Relaxed structures: InAl2PAs2

In InAl2PAs2 at 2 GPa, every In atom was replaced by Ga or Sb. Each began in the structure of InAl2PAs2, and the atoms and the lattice relaxed at 2 GPa within its symmetry.

InAl2PAs2 (I-4m2), at 2 GPa, relaxed in TPSS (VASP):
{"group": "I-4m2", "cell": {"a": 4.043, "c": 17.203}, "sites": [["Al", "4e", 0, 0, 0.3252], ["As", "4f", 0, 0.5, 0.0951], ["In", "2a", 0, 0, 0], ["P", "2d", 0, 0.5, 0.75]]}

InAl2PAs2 (I-4m2), at 2 GPa, relaxed in PBE+D3 (CP2K):
{"group": "I-4m2", "cell": {"a": 4.038, "c": 17.176}, "sites": [["Al", "4e", 0, 0, 0.3251], ["As", "4f", 0, 0.5, 0.095], ["In", "2a", 0, 0, 0], ["P", "2d", 0, 0.5, 0.75]]}

GaAl2PAs2 (I-4m2), at 2 GPa, relaxed in r2SCAN (our DFT code):
{"group": "I-4m2", "cell": {"a": 3.936, "c": 16.66}, "sites": [["Al", "4e", 0, 0, 0.3298], ["As", "4f", 0, 0.5, 0.0852], ["Ga", "2a", 0, 0, 0], ["P", "2d", 0, 0.5, 0.75]]}

GaAl2PAs2 (I-4m2), at 2 GPa, relaxed in PBEsol (our DFT code):
{"group": "I-4m2", "cell": {"a": 3.931, "c": 16.63}, "sites": [["Al", "4e", 0, 0, 0.3296], ["As", "4f", 0, 0.5, 0.0851], ["Ga", "2a", 0, 0, 0], ["P", "2d", 0, 0.5, 0.75]]}

GaAl2PAs2 (I-4m2), at 2 GPa, relaxed in TPSS (VASP):
{"group": "I-4m2", "cell": {"a": 3.953, "c": 16.734}, "sites": [["Al", "4e", 0, 0, 0.3293], ["As", "4f", 0, 0.5, 0.0856], ["Ga", "2a", 0, 0, 0], ["P", "2d", 0, 0.5, 0.75]]}

GaAl2PAs2 (I-4m2), at 2 GPa, relaxed in PBE+D3 (CP2K):
{"group": "I-4m2", "cell": {"a": 3.951, "c": 16.718}, "sites": [["Al", "4e", 0, 0, 0.3291], ["As", "4f", 0, 0.5, 0.086], ["Ga", "2a", 0, 0, 0], ["P", "2d", 0, 0.5, 0.75]]}

SbAl2PAs2 (I-4m2), at 2 GPa, relaxed in r2SCAN (our DFT code):
{"group": "I-4m2", "cell": {"a": 3.987, "c": 18.439}, "sites": [["Al", "4e", 0, 0, 0.3201], ["As", "4f", 0, 0.5, 0.1044], ["P", "2d", 0, 0.5, 0.75], ["Sb", "2a", 0, 0, 0]]}

SbAl2PAs2 (I-4m2), at 2 GPa, relaxed in PBEsol (our DFT code):
{"group": "I-4m2", "cell": {"a": 3.974, "c": 18.324}, "sites": [["Al", "4e", 0, 0, 0.3199], ["As", "4f", 0, 0.5, 0.1037], ["P", "2d", 0, 0.5, 0.75], ["Sb", "2a", 0, 0, 0]]}

SbAl2PAs2 (I-4m2), at 2 GPa, relaxed in TPSS (VASP):
{"group": "I-4m2", "cell": {"a": 3.997, "c": 18.496}, "sites": [["Al", "4e", 0, 0, 0.3195], ["As", "4f", 0, 0.5, 0.1046], ["P", "2d", 0, 0.5, 0.75], ["Sb", "2a", 0, 0, 0]]}

SbAl2PAs2 (I-4m2), at 2 GPa, relaxed in PBE+D3 (CP2K):
{"group": "I-4m2", "cell": {"a": 4.002, "c": 18.397}, "sites": [["Al", "4e", 0, 0, 0.3196], ["As", "4f", 0, 0.5, 0.1044], ["P", "2d", 0, 0.5, 0.75], ["Sb", "2a", 0, 0, 0]]}
